Relaxed structures: Ti3Nb3GeSi2

Films of Ti3Nb3GeSi2 with (10-10) faces were cut to different thicknesses. Each has the bulk's composition, and bare surfaces. Indices refer to the conventional cell of the ordered crystal (P-62m). The in-plane lattice was held at the bulk's, and all atoms relaxed.

Ti3Nb3GeSi2 (P-62m), relaxed in r2SCAN+D3(BJ):
{"group": "P-62m", "cell": {"a": 6.814, "c": 3.534}, "sites": [["Ge", "1b", 0, 0, 0.5], ["Nb", "3g", 0, 0.4173, 0.5], ["Si", "2c", "1/3", "2/3", 0], ["Ti", "3f", 0, 0.742, 0]]}

The (10-10) surface of Ti3Nb3GeSi2 (P-62m), 5.9 Å film, relaxed in r2SCAN:
9
Lattice="6.85 0 0 0 3.5568 0 0 0 17.9221" pbc="T T F"
Nb 4.907 1.778 6.777
Si 6.834 0 7.061
Ti 2.59 0 7.255
Ti 5.086 0 8.961
Nb 0.64 1.778 8.961
Ge 3.285 1.778 8.961
Ti 2.59 0 10.667
Si 6.834 0 10.861
Nb 4.907 1.778 11.146

The (10-10) surface of Ti3Nb3GeSi2 (P-62m), 5.9 Å film, relaxed in PBEsol:
9
Lattice="6.8143 0 0 0 3.519 0 0 0 17.9221" pbc="T T F"
Nb 4.871 1.76 6.802
Si 6.802 0 7.06
Ti 2.572 0 7.264
Ti 5.072 0 8.961
Nb 0.648 1.76 8.961
Ge 3.27 1.76 8.961
Ti 2.572 0 10.658
Si 6.802 0 10.862
Nb 4.871 1.76 11.12

The (10-10) surface of Ti3Nb3GeSi2 (P-62m), 5.9 Å film, relaxed in r2SCAN+D3(BJ):
9
Lattice="6.814 0 0 0 3.5342 0 0 0 17.9221" pbc="T T F"
Nb 4.875 1.767 6.768
Si 6.8 0 7.053
Ti 2.577 0 7.249
Ti 5.068 0 8.961
Nb 0.635 1.767 8.961
Ge 3.268 1.767 8.961
Ti 2.577 0 10.673
Si 6.8 0 10.869
Nb 4.875 1.767 11.154

The (10-10) surface of Ti3Nb3GeSi2 (P-62m), 11.8 Å film, relaxed in r2SCAN:
18
Lattice="6.85 0 0 0 3.5568 0 0 0 23.8233" pbc="T T F"
Nb 4.973 1.778 6.741
Si 0.074 0 7.058
Ti 2.634 0 7.146
Ge 3.317 1.778 8.837
Ti 5.141 0 8.907
Nb 0.59 1.778 9.076
Ti 2.512 0 10.442
Si 6.796 0 10.945
Nb 4.787 1.778 11.387
Nb 1.362 1.778 12.436
Si 3.371 0 12.878
Ti 5.937 0 13.381
Nb 4.015 1.778 14.747
Ti 1.716 0 14.917
Ge 6.742 1.778 14.986
Ti 6.059 0 16.678
Si 3.499 0 16.765
Nb 1.548 1.778 17.082

The (10-10) surface of Ti3Nb3GeSi2 (P-62m), 11.8 Å film, relaxed in PBEsol:
18
Lattice="6.8143 0 0 0 3.519 0 0 0 23.8233" pbc="T T F"
Nb 4.944 1.76 6.778
Si 0.082 0 7.083
Ti 2.63 0 7.15
Ge 3.295 1.76 8.848
Ti 5.119 0 8.923
Nb 0.59 1.76 9.097
Ti 2.494 0 10.448
Si 6.755 0 10.957
Nb 4.755 1.76 11.384
Nb 1.347 1.76 12.44
Si 3.348 0 12.866
Ti 5.901 0 13.376
Nb 3.997 1.76 14.726
Ti 1.712 0 14.9
Ge 6.702 1.76 14.975
Si 3.489 0 16.741
Ti 6.038 0 16.673
Nb 1.537 1.76 17.045

The (10-10) surface of Ti3Nb3GeSi2 (P-62m), 11.8 Å film, relaxed in r2SCAN+D3(BJ):
18
Lattice="6.814 0 0 0 3.5342 0 0 0 23.8233" pbc="T T F"
Nb 4.948 1.767 6.741
Si 0.08 0 7.067
Ti 2.627 0 7.137
Ge 3.299 1.767 8.838
Ti 5.12 0 8.918
Nb 0.584 1.767 9.093
Ti 2.495 0 10.441
Si 6.755 0 10.956
Nb 4.755 1.767 11.385
Nb 1.348 1.767 12.439
Si 3.348 0 12.867
Ti 5.902 0 13.382
Nb 3.991 1.767 14.73
Ti 1.713 0 14.905
Ge 6.706 1.767 14.986
Ti 6.034 0 16.686
Si 3.487 0 16.756
Nb 1.541 1.767 17.082

The (10-10) surface of Ti3Nb3GeSi2 (P-62m), 17.7 Å film, relaxed in r2SCAN:
27
Lattice="6.85 0 0 0 3.5568 0 0 0 29.7245" pbc="T T F"
Nb 5.007 1.778 6.718
Si 0.11 0 7.047
Ti 2.672 0 7.103
Ge 3.336 1.778 8.8
Ti 5.169 0 8.883
Nb 0.607 1.778 9.082
Ti 2.546 0 10.414
Si 6.822 0 10.928
Nb 4.807 1.778 11.398
Nb 1.372 1.778 12.423
Si 3.366 0 12.874
Ti 5.903 0 13.328
Ti 1.719 0 14.862
Nb 3.957 1.778 14.862
Ge 6.794 1.778 14.862
Ti 5.903 0 16.397
Si 3.366 0 16.85
Nb 1.372 1.778 17.301
Nb 4.807 1.778 18.327
Si 6.822 0 18.797
Ti 2.546 0 19.311
Nb 0.607 1.778 20.642
Ti 5.169 0 20.842
Ge 3.336 1.778 20.924
Ti 2.672 0 22.621
Si 0.11 0 22.678
Nb 5.007 1.778 23.006

The (10-10) surface of Ti3Nb3GeSi2 (P-62m), 17.7 Å film, relaxed in PBEsol:
27
Lattice="6.8143 0 0 0 3.519 0 0 0 29.7245" pbc="T T F"
Nb 4.971 1.76 6.776
Si 0.107 0 7.087
Ti 2.658 0 7.13
Ge 3.31 1.76 8.831
Ti 5.141 0 8.922
Nb 0.607 1.76 9.107
Ti 2.532 0 10.444
Si 6.788 0 10.949
Nb 4.785 1.76 11.413
Nb 1.367 1.76 12.435
Si 3.352 0 12.885
Ti 5.873 0 13.334
Ti 1.718 0 14.862
Nb 3.938 1.76 14.862
Ge 6.763 1.76 14.862
Ti 5.873 0 16.391
Si 3.352 0 16.84
Nb 1.367 1.76 17.289
Nb 4.785 1.76 18.312
Si 6.788 0 18.776
Ti 2.532 0 19.28
Nb 0.607 1.76 20.617
Ti 5.141 0 20.803
Ge 3.31 1.76 20.893
Si 0.107 0 22.637
Ti 2.658 0 22.594
Nb 4.971 1.76 22.948

The (10-10) surface of Ti3Nb3GeSi2 (P-62m), 17.7 Å film, relaxed in r2SCAN+D3(BJ):
27
Lattice="6.814 0 0 0 3.5342 0 0 0 29.7245" pbc="T T F"
Nb 4.98 1.767 6.736
Si 0.113 0 7.071
Ti 2.663 0 7.116
Ge 3.319 1.767 8.819
Ti 5.146 0 8.91
Nb 0.604 1.767 9.109
Ti 2.532 0 10.431
Si 6.785 0 10.949
Nb 4.779 1.767 11.411
Nb 1.362 1.767 12.436
Si 3.346 0 12.882
Ti 5.869 0 13.335
Ti 1.71 0 14.862
Nb 3.935 1.767 14.862
Ge 6.757 1.767 14.862
Ti 5.869 0 16.389
Si 3.346 0 16.842
Nb 1.362 1.767 17.288
Nb 4.779 1.767 18.314
Si 6.785 0 18.776
Ti 2.532 0 19.293
Nb 0.604 1.767 20.615
Ti 5.146 0 20.815
Ge 3.319 1.767 20.905
Ti 2.663 0 22.608
Si 0.113 0 22.654
Nb 4.98 1.767 22.989
